Relaxed structures: Cr2MoVN4

Biaxial strain was applied to Cr2MoVN4 in the (0001) plane. Positive strain is tensile. The atoms and the rest of the lattice relaxed, so that the only stress is the imposed one.

Cr2MoVN4 (P-6m2), relaxed in PBEsol (Quantum ESPRESSO):
{"group": "P-6m2", "cell": {"a": 2.74, "c": 10.477}, "sites": [["Cr", "2g", 0, 0, 0.2441], ["Mo", "1b", 0, 0, 0.5], ["N", "2h", "1/3", "2/3", 0.1232], ["N", "2i", "2/3", "1/3", 0.3667], ["V", "1a", 0, 0, 0]]}

Cr2MoVN4 (P-6m2), relaxed in vdW-DF2 (VASP):
{"group": "P-6m2", "cell": {"a": 2.843, "c": 10.748}, "sites": [["Cr", "2g", 0, 0, 0.2436], ["Mo", "1b", 0, 0, 0.5], ["N", "2h", "1/3", "2/3", 0.1234], ["N", "2i", "2/3", "1/3", 0.3674], ["V", "1a", 0, 0, 0]]}

Cr2MoVN4 (P-6m2), relaxed in r2SCAN+rVV10 (our DFT code):
{"group": "P-6m2", "cell": {"a": 2.757, "c": 10.493}, "sites": [["Cr", "2g", 0, 0, 0.244], ["Mo", "1b", 0, 0, 0.5], ["N", "2h", "1/3", "2/3", 0.1232], ["N", "2i", "2/3", "1/3", 0.3667], ["V", "1a", 0, 0, 0]]}

Cr2MoVN4 (P-6m2), relaxed in HSE06 (our DFT code):
{"group": "P-6m2", "cell": {"a": 2.747, "c": 10.468}, "sites": [["Cr", "2g", 0, 0, 0.2433], ["Mo", "1b", 0, 0, 0.5], ["N", "2h", "1/3", "2/3", 0.1219], ["N", "2i", "2/3", "1/3", 0.3702], ["V", "1a", 0, 0, 0]]}

Cr2MoVN4 (P-6m2), -0.75% biaxial strain in the (0001) plane, relaxed in r2SCAN (our DFT code):
{"group": "P-6m2", "cell": {"a": 2.743, "c": 10.542}, "sites": [["Cr", "2g", 0, 0, 0.2439], ["Mo", "1b", 0, 0, 0.5], ["N", "2h", "1/3", "2/3", 0.123], ["N", "2i", "2/3", "1/3", 0.3667], ["V", "1a", 0, 0, 0]]}

Cr2MoVN4 (P-6m2), -0.75% biaxial strain in the (0001) plane, relaxed in PBEsol (Quantum ESPRESSO):
{"group": "P-6m2", "cell": {"a": 2.72, "c": 10.517}, "sites": [["Cr", "2g", 0, 0, 0.2439], ["Mo", "1b", 0, 0, 0.5], ["N", "2h", "1/3", "2/3", 0.123], ["N", "2i", "2/3", "1/3", 0.3665], ["V", "1a", 0, 0, 0]]}

Cr2MoVN4 (P-6m2), -0.75% biaxial strain in the (0001) plane, relaxed in vdW-DF2 (VASP):
{"group": "P-6m2", "cell": {"a": 2.821, "c": 10.785}, "sites": [["Cr", "2g", 0, 0, 0.2436], ["Mo", "1b", 0, 0, 0.5], ["N", "2h", "1/3", "2/3", 0.1232], ["N", "2i", "2/3", "1/3", 0.3672], ["V", "1a", 0, 0, 0]]}

Cr2MoVN4 (P-6m2), -0.75% biaxial strain in the (0001) plane, relaxed in r2SCAN+rVV10 (our DFT code):
{"group": "P-6m2", "cell": {"a": 2.737, "c": 10.53}, "sites": [["Cr", "2g", 0, 0, 0.2439], ["Mo", "1b", 0, 0, 0.5], ["N", "2h", "1/3", "2/3", 0.123], ["N", "2i", "2/3", "1/3", 0.3665], ["V", "1a", 0, 0, 0]]}

Cr2MoVN4 (P-6m2), -0.75% biaxial strain in the (0001) plane, relaxed in HSE06 (our DFT code):
{"group": "P-6m2", "cell": {"a": 2.726, "c": 10.496}, "sites": [["Cr", "2g", 0, 0, 0.2434], ["Mo", "1b", 0, 0, 0.5], ["N", "2h", "1/3", "2/3", 0.1218], ["N", "2i", "2/3", "1/3", 0.3698], ["V", "1a", 0, 0, 0]]}

Cr2MoVN4 (P-6m2), -1.5% biaxial strain in the (0001) plane, relaxed in r2SCAN (our DFT code):
{"group": "P-6m2", "cell": {"a": 2.722, "c": 10.58}, "sites": [["Cr", "2g", 0, 0, 0.2438], ["Mo", "1b", 0, 0, 0.5], ["N", "2h", "1/3", "2/3", 0.1228], ["N", "2i", "2/3", "1/3", 0.3665], ["V", "1a", 0, 0, 0]]}

Cr2MoVN4 (P-6m2), -1.5% biaxial strain in the (0001) plane, relaxed in PBEsol (Quantum ESPRESSO):
{"group": "P-6m2", "cell": {"a": 2.699, "c": 10.557}, "sites": [["Cr", "2g", 0, 0, 0.2438], ["Mo", "1b", 0, 0, 0.5], ["N", "2h", "1/3", "2/3", 0.1228], ["N", "2i", "2/3", "1/3", 0.3663], ["V", "1a", 0, 0, 0]]}

Cr2MoVN4 (P-6m2), -1.5% biaxial strain in the (0001) plane, relaxed in vdW-DF2 (VASP):
{"group": "P-6m2", "cell": {"a": 2.8, "c": 10.824}, "sites": [["Cr", "2g", 0, 0, 0.2435], ["Mo", "1b", 0, 0, 0.5], ["N", "2h", "1/3", "2/3", 0.123], ["N", "2i", "2/3", "1/3", 0.367], ["V", "1a", 0, 0, 0]]}

Cr2MoVN4 (P-6m2), -1.5% biaxial strain in the (0001) plane, relaxed in r2SCAN+rVV10 (our DFT code):
{"group": "P-6m2", "cell": {"a": 2.716, "c": 10.569}, "sites": [["Cr", "2g", 0, 0, 0.2438], ["Mo", "1b", 0, 0, 0.5], ["N", "2h", "1/3", "2/3", 0.1229], ["N", "2i", "2/3", "1/3", 0.3663], ["V", "1a", 0, 0, 0]]}

Cr2MoVN4 (P-6m2), -1.5% biaxial strain in the (0001) plane, relaxed in HSE06 (our DFT code):
{"group": "P-6m2", "cell": {"a": 2.705, "c": 10.526}, "sites": [["Cr", "2g", 0, 0, 0.2433], ["Mo", "1b", 0, 0, 0.5], ["N", "2h", "1/3", "2/3", 0.1218], ["N", "2i", "2/3", "1/3", 0.3694], ["V", "1a", 0, 0, 0]]}

Cr2MoVN4 (P-6m2), -2.25% biaxial strain in the (0001) plane, relaxed in r2SCAN (our DFT code):
{"group": "P-6m2", "cell": {"a": 2.701, "c": 10.619}, "sites": [["Cr", "2g", 0, 0, 0.2437], ["Mo", "1b", 0, 0, 0.5], ["N", "2h", "1/3", "2/3", 0.1227], ["N", "2i", "2/3", "1/3", 0.3662], ["V", "1a", 0, 0, 0]]}

Cr2MoVN4 (P-6m2), -2.25% biaxial strain in the (0001) plane, relaxed in PBEsol (Quantum ESPRESSO):
{"group": "P-6m2", "cell": {"a": 2.679, "c": 10.598}, "sites": [["Cr", "2g", 0, 0, 0.2437], ["Mo", "1b", 0, 0, 0.5], ["N", "2h", "1/3", "2/3", 0.1226], ["N", "2i", "2/3", "1/3", 0.3659], ["V", "1a", 0, 0, 0]]}

Cr2MoVN4 (P-6m2), -2.25% biaxial strain in the (0001) plane, relaxed in vdW-DF2 (VASP):
{"group": "P-6m2", "cell": {"a": 2.779, "c": 10.864}, "sites": [["Cr", "2g", 0, 0, 0.2434], ["Mo", "1b", 0, 0, 0.5], ["N", "2h", "1/3", "2/3", 0.1228], ["N", "2i", "2/3", "1/3", 0.3668], ["V", "1a", 0, 0, 0]]}

Cr2MoVN4 (P-6m2), -2.25% biaxial strain in the (0001) plane, relaxed in r2SCAN+rVV10 (our DFT code):
{"group": "P-6m2", "cell": {"a": 2.695, "c": 10.609}, "sites": [["Cr", "2g", 0, 0, 0.2436], ["Mo", "1b", 0, 0, 0.5], ["N", "2h", "1/3", "2/3", 0.1227], ["N", "2i", "2/3", "1/3", 0.366], ["V", "1a", 0, 0, 0]]}

Cr2MoVN4 (P-6m2), -2.25% biaxial strain in the (0001) plane, relaxed in HSE06 (our DFT code):
{"group": "P-6m2", "cell": {"a": 2.685, "c": 10.555}, "sites": [["Cr", "2g", 0, 0, 0.2435], ["Mo", "1b", 0, 0, 0.5], ["N", "2h", "1/3", "2/3", 0.1217], ["N", "2i", "2/3", "1/3", 0.3687], ["V", "1a", 0, 0, 0]]}

Cr2MoVN4 (P-6m2), -2.25% biaxial strain in the (0001) plane, other dimensions held, relaxed in r2SCAN (our DFT code):
{"group": "P-6m2", "cell": {"a": 2.701, "c": 10.504}, "sites": [["Cr", "2g", 0, 0, 0.2437], ["Mo", "1b", 0, 0, 0.5], ["N", "2h", "1/3", "2/3", 0.1228], ["N", "2i", "2/3", "1/3", 0.3659], ["V", "1a", 0, 0, 0]]}

Cr2MoVN4 (P-6m2), -2.25% biaxial strain in the (0001) plane, other dimensions held, relaxed in PBEsol (Quantum ESPRESSO):
{"group": "P-6m2", "cell": {"a": 2.679, "c": 10.477}, "sites": [["Cr", "2g", 0, 0, 0.2438], ["Mo", "1b", 0, 0, 0.5], ["N", "2h", "1/3", "2/3", 0.1227], ["N", "2i", "2/3", "1/3", 0.3657], ["V", "1a", 0, 0, 0]]}

Cr2MoVN4 (P-6m2), -2.25% biaxial strain in the (0001) plane, other dimensions held, relaxed in vdW-DF2 (VASP):
{"group": "P-6m2", "cell": {"a": 2.779, "c": 10.748}, "sites": [["Cr", "2g", 0, 0, 0.2435], ["Mo", "1b", 0, 0, 0.5], ["N", "2h", "1/3", "2/3", 0.1229], ["N", "2i", "2/3", "1/3", 0.3664], ["V", "1a", 0, 0, 0]]}

Cr2MoVN4 (P-6m2), -2.25% biaxial strain in the (0001) plane, other dimensions held, relaxed in r2SCAN+rVV10 (our DFT code):
{"group": "P-6m2", "cell": {"a": 2.695, "c": 10.493}, "sites": [["Cr", "2g", 0, 0, 0.2437], ["Mo", "1b", 0, 0, 0.5], ["N", "2h", "1/3", "2/3", 0.1228], ["N", "2i", "2/3", "1/3", 0.3657], ["V", "1a", 0, 0, 0]]}

Cr2MoVN4 (P-6m2), -2.25% biaxial strain in the (0001) plane, other dimensions held, relaxed in HSE06 (our DFT code):
{"group": "P-6m2", "cell": {"a": 2.685, "c": 10.469}, "sites": [["Cr", "2g", 0, 0, 0.2435], ["Mo", "1b", 0, 0, 0.5], ["N", "2h", "1/3", "2/3", 0.1218], ["N", "2i", "2/3", "1/3", 0.3683], ["V", "1a", 0, 0, 0]]}
